Relaxed structures from a DFT study of Ga on Li's site in LiTaO3 (R3c)

They can include metastable forms and reference structures, such as a clean host or a free molecule. Learned potentials proposed many of the starting structures, and made any amorphous part.

A periodic cell (GaLi15O48Ta16), relaxed in DD-RSH-CAM:
80
Lattice="5.1374 -8.8982 0 -5.1374 -8.8982 0 -5.1374 -2.9661 -9.201" pbc="T T T"
Li -7.688 -16.317 -9.184
Li -2.574 -16.305 -9.187
Li -5.145 -11.876 -9.184
Ta -5.14 -14.832 -8.459
Ta -7.655 -10.361 -8.469
Ta -2.62 -10.351 -8.471
Ta -5.146 -5.993 -8.469
O -4.138 -19.505 -7.504
O -4.124 -16.132 -7.502
O -6.773 -15.057 -7.508
O -1.624 -15.069 -7.486
O -4.515 -13.299 -7.507
O -6.686 -11.668 -7.481
O -1.585 -11.627 -7.505
O -4.231 -10.588 -7.504
O -1.963 -8.852 -7.489
O -7.052 -8.834 -7.51
O -4.129 -7.267 -7.501
O -4.549 -4.454 -7.508
Li -2.557 -13.338 -6.913
Li 0 -8.918 -6.915
Li -2.585 -4.448 -6.913
Li -5.138 -8.902 -6.841
Ta -2.562 -16.322 -6.173
Ta -5.139 -11.861 -6.169
Ta 0 -11.869 -6.212
Ta -2.575 -7.427 -6.172
O -0.588 -10.328 -5.256
O -3.561 -17.622 -5.213
O -3.186 -14.788 -5.215
O -6.139 -13.167 -5.208
O -1.029 -13.141 -5.25
O -3.507 -12.07 -5.212
O -5.742 -10.341 -5.19
O -3.581 -8.703 -5.187
O -6.086 -7.651 -5.186
O -0.938 -7.634 -5.212
O -3.198 -5.897 -5.218
O -3.514 -3.219 -5.249
Li -0.025 -14.819 -4.618
Li -2.538 -10.367 -4.618
Li 0.002 -5.936 -4.59
Li -2.565 -1.516 -4.618
Ta -2.58 -13.348 -3.91
Ta 0.002 -8.895 -3.912
Ta -2.57 -4.46 -3.909
Ta -5.14 -8.901 -3.85
O -1.537 -14.614 -2.967
O -1.616 -9.158 -2.974
O -1.985 -2.917 -2.971
O -1.625 -18.04 -2.883
O -4.19 -13.559 -2.922
O 0.934 -13.54 -2.928
O -1.914 -11.831 -2.932
O -4.115 -10.183 -2.88
O 0.98 -10.217 -2.926
O -4.536 -7.366 -2.89
O 0.624 -7.379 -2.929
O -1.575 -5.746 -2.917
Li -2.549 -16.292 -2.276
Li 0.001 -11.867 -2.276
Li -2.561 -7.45 -2.278
Li -0.035 -2.964 -2.276
Ta 0.003 -14.749 -1.61
Ta -2.496 -10.434 -1.612
Ta 2.489 -10.426 -1.612
Ta -0.001 -5.936 -1.596
O -1.176 -15.887 -0.653
O -2.883 -8.83 -0.659
O -0.619 -13.254 -0.623
O 1.513 -11.711 -0.623
O -3.574 -11.638 -0.596
O -0.893 -10.628 -0.618
O 1.983 -8.876 -0.603
O -0.963 -7.198 -0.584
O -3.544 -6.174 -0.596
O 1.582 -6.136 -0.588
O -0.611 -4.446 -0.602
O -1.073 -1.96 -0.644
Ga -5.135 -8.903 -0.392

A periodic cell (GaLi15O48Ta16, charge +1, net moment 1 μB), relaxed in DD-RSH-CAM:
80
Lattice="5.1374 -8.8982 0 -5.1374 -8.8982 0 -5.1374 -2.9661 -9.201" pbc="T T T"
Li -7.675 -16.309 -9.199
Ga -0.015 -11.869 -9.046
Ta -5.141 -14.834 -8.465
Ta -7.63 -10.358 -8.488
Ta -2.649 -10.318 -8.502
Ta -5.14 -6.027 -8.505
O -4.233 -19.573 -7.621
O -1.512 -11.677 -7.64
O -4.544 -4.376 -7.642
O -4.12 -16.119 -7.51
O -6.769 -15.06 -7.519
O -1.628 -15.073 -7.532
O -4.526 -13.293 -7.525
O -6.688 -11.677 -7.51
O -4.19 -10.603 -7.498
O -7.105 -8.874 -7.496
O -1.951 -8.845 -7.525
O -4.126 -7.225 -7.494
Li -2.554 -13.343 -6.948
Li 0 -8.921 -6.905
Li -2.605 -4.44 -6.92
Li -5.135 -8.897 -6.801
Ta -2.582 -16.301 -6.158
Ta -5.124 -11.889 -6.156
Ta -2.554 -7.4 -6.158
Ta -0.013 -11.909 -6.147
O -3.58 -17.587 -5.204
O -3.185 -14.78 -5.202
O -6.115 -13.164 -5.185
O -0.996 -13.209 -5.193
O -3.481 -12.099 -5.223
O -5.735 -10.339 -5.228
O -0.582 -10.283 -5.179
O -3.577 -8.702 -5.223
O -6.075 -7.65 -5.23
O -0.939 -7.614 -5.193
O -3.173 -5.872 -5.219
O -3.462 -3.176 -5.134
Li -2.563 -19.252 -4.598
Li -2.558 -10.376 -4.628
Li -5.112 -5.969 -4.597
Li -0.001 -5.934 -4.595
Ta -2.559 -13.371 -3.877
Ta -5.139 -8.902 -3.884
Ta -0.048 -8.911 -3.899
Ta -2.571 -4.381 -3.907
O -1.63 -18.019 -2.935
O -1.557 -14.645 -2.877
O -4.185 -13.574 -2.909
O 0.954 -13.589 -2.889
O -1.955 -11.82 -2.91
O -4.12 -10.196 -2.93
O 1.016 -10.167 -2.881
O -1.643 -9.109 -2.865
O -4.519 -7.363 -2.938
O 0.621 -7.354 -2.912
O -1.538 -5.739 -2.901
O -1.921 -2.911 -2.854
Li -5.122 -11.856 -2.308
Li 0.006 -11.862 -2.28
Li -2.582 -7.392 -2.336
Li 2.559 -7.432 -2.316
Ta -0.022 -5.953 -1.667
Ta 0.046 -14.81 -1.602
Ta -2.569 -10.424 -1.607
Ta 2.531 -10.366 -1.609
O -0.896 -16.241 -0.601
O -0.595 -13.321 -0.607
O -3.59 -11.697 -0.637
O 1.562 -11.652 -0.599
O -0.967 -10.615 -0.603
O -3.35 -8.898 -0.593
O 1.962 -8.829 -0.626
O -1.031 -7.255 -0.621
O -3.487 -6.171 -0.619
O 1.65 -6.166 -0.632
O -0.61 -4.39 -0.637
O -0.885 -1.556 -0.605
Li 2.551 -13.324 -0.003
Li 0.008 -8.939 -0.003
